Relaxed structures: TaNbSn

One point defect at a time was put into TaNbSn: Nb vacancy; Ta vacancy; Nb-on-Ta antisite. The perfect cell has 27 atoms. Its lattice was held, and the atoms relaxed.

A neutral Nb vacancy in TaNbSn (I4mm), 27-atom cell, relaxed in r2SCAN:
{"group": "I4mm", "cell": {"a": 10.638, "c": 9.091}, "sites": [["Nb", "8c", 0.1654, 0.1654, 0.485], ["Nb", "8d", 0, 0.333, 0.9873], ["Sn", "2a", 0, 0, 0.6675], ["Sn", "8c", 0.1674, 0.1674, 0.1558], ["Sn", "8d", 0, 0.3337, 0.6603], ["Ta", "2a", 0, 0, 0.3376], ["Ta", "8c", 0.166, 0.166, 0.8323], ["Ta", "8d", 0, 0.3301, 0.3306]]}

A neutral Nb vacancy in TaNbSn (I4mm), 27-atom cell, relaxed in PBEsol:
{"group": "I4mm", "cell": {"a": 10.546, "c": 9.063}, "sites": [["Nb", "8c", 0.1656, 0.1656, 0.4844], ["Nb", "8d", 0, 0.3333, 0.9863], ["Sn", "2a", 0, 0, 0.6666], ["Sn", "8c", 0.1666, 0.1666, 0.1555], ["Sn", "8d", 0, 0.3336, 0.6601], ["Ta", "2a", 0, 0, 0.3393], ["Ta", "8c", 0.1661, 0.1661, 0.8329], ["Ta", "8d", 0, 0.3303, 0.3318]]}

A neutral Nb vacancy in TaNbSn (I4mm), 27-atom cell, relaxed in r2SCAN+SOC:
{"group": "I4mm", "cell": {"a": 10.637, "c": 9.086}, "sites": [["Nb", "8c", 0.1655, 0.1655, 0.4855], ["Nb", "8d", 0, 0.3332, 0.9873], ["Sn", "2a", 0, 0, 0.6678], ["Sn", "8c", 0.1669, 0.1669, 0.1556], ["Sn", "8d", 0, 0.3337, 0.6603], ["Ta", "2a", 0, 0, 0.338], ["Ta", "8c", 0.1662, 0.1662, 0.8319], ["Ta", "8d", 0, 0.3301, 0.3305]]}

A neutral Ta vacancy in TaNbSn (I4mm), 27-atom cell, relaxed in r2SCAN:
{"group": "I4mm", "cell": {"a": 10.638, "c": 9.091}, "sites": [["Nb", "2a", 0, 0, 0.648], ["Nb", "8c", 0.1669, 0.1669, 0.1527], ["Nb", "8d", 0, 0.3301, 0.6546], ["Sn", "2a", 0, 0, 0.3164], ["Sn", "8c", 0.167, 0.167, 0.8293], ["Sn", "8d", 0, 0.3332, 0.3238], ["Ta", "8c", 0.1654, 0.1654, 0.5], ["Ta", "8d", 0, 0.3336, 0.9972]]}

A neutral Ta vacancy in TaNbSn (I4mm), 27-atom cell, relaxed in PBEsol:
{"group": "I4mm", "cell": {"a": 10.546, "c": 9.063}, "sites": [["Nb", "2a", 0, 0, 0.6452], ["Nb", "8c", 0.1673, 0.1673, 0.1526], ["Nb", "8d", 0, 0.3302, 0.6534], ["Sn", "2a", 0, 0, 0.316], ["Sn", "8c", 0.1656, 0.1656, 0.8296], ["Sn", "8d", 0, 0.3331, 0.3238], ["Ta", "8c", 0.1657, 0.1657, 0.5004], ["Ta", "8d", 0, 0.3339, 0.9985]]}

A neutral Ta vacancy in TaNbSn (I4mm), 27-atom cell, relaxed in r2SCAN+SOC:
{"group": "I4mm", "cell": {"a": 10.637, "c": 9.086}, "sites": [["Nb", "2a", 0, 0, 0.6482], ["Nb", "8c", 0.167, 0.167, 0.1528], ["Nb", "8d", 0, 0.3302, 0.6546], ["Sn", "2a", 0, 0, 0.3164], ["Sn", "8c", 0.1669, 0.1669, 0.8293], ["Sn", "8d", 0, 0.3332, 0.3238], ["Ta", "8c", 0.1654, 0.1654, 0.4998], ["Ta", "8d", 0, 0.3337, 0.9972]]}

A neutral Nb-on-Ta antisite in TaNbSn (I4mm), 27-atom cell, relaxed in r2SCAN:
{"group": "I4mm", "cell": {"a": 10.638, "c": 9.091}, "sites": [["Nb", "2a", 0, 0, 0.652], ["Nb", "2a", 0, 0, 0.9987], ["Nb", "8c", 0.1668, 0.1668, 0.1531], ["Nb", "8d", 0, 0.3333, 0.6531], ["Sn", "2a", 0, 0, 0.3251], ["Sn", "8c", 0.1666, 0.1666, 0.8258], ["Sn", "8d", 0, 0.3333, 0.3255], ["Ta", "8c", 0.1665, 0.1665, 0.4986], ["Ta", "8d", 0, 0.3337, 0.9985]]}

A neutral Nb-on-Ta antisite in TaNbSn (I4mm), 27-atom cell, relaxed in PBEsol:
{"group": "I4mm", "cell": {"a": 10.546, "c": 9.063}, "sites": [["Nb", "2a", 0, 0, 0.0001], ["Nb", "2a", 0, 0, 0.6509], ["Nb", "8c", 0.1668, 0.1668, 0.152], ["Nb", "8d", 0, 0.3333, 0.652], ["Sn", "2a", 0, 0, 0.3249], ["Sn", "8c", 0.1665, 0.1665, 0.8258], ["Sn", "8d", 0, 0.3333, 0.3254], ["Ta", "8c", 0.1666, 0.1666, 0.4998], ["Ta", "8d", 0, 0.3336, 0.9997]]}

A neutral Nb-on-Ta antisite in TaNbSn (I4mm), 27-atom cell, relaxed in r2SCAN+SOC:
{"group": "I4mm", "cell": {"a": 10.637, "c": 9.086}, "sites": [["Nb", "2a", 0, 0, 0.6521], ["Nb", "2a", 0, 0, 0.9988], ["Nb", "8c", 0.1668, 0.1668, 0.1532], ["Nb", "8d", 0, 0.3333, 0.6531], ["Sn", "2a", 0, 0, 0.3252], ["Sn", "8c", 0.1666, 0.1666, 0.8258], ["Sn", "8d", 0, 0.3333, 0.3255], ["Ta", "8c", 0.1666, 0.1666, 0.4985], ["Ta", "8d", 0, 0.3337, 0.9985]]}
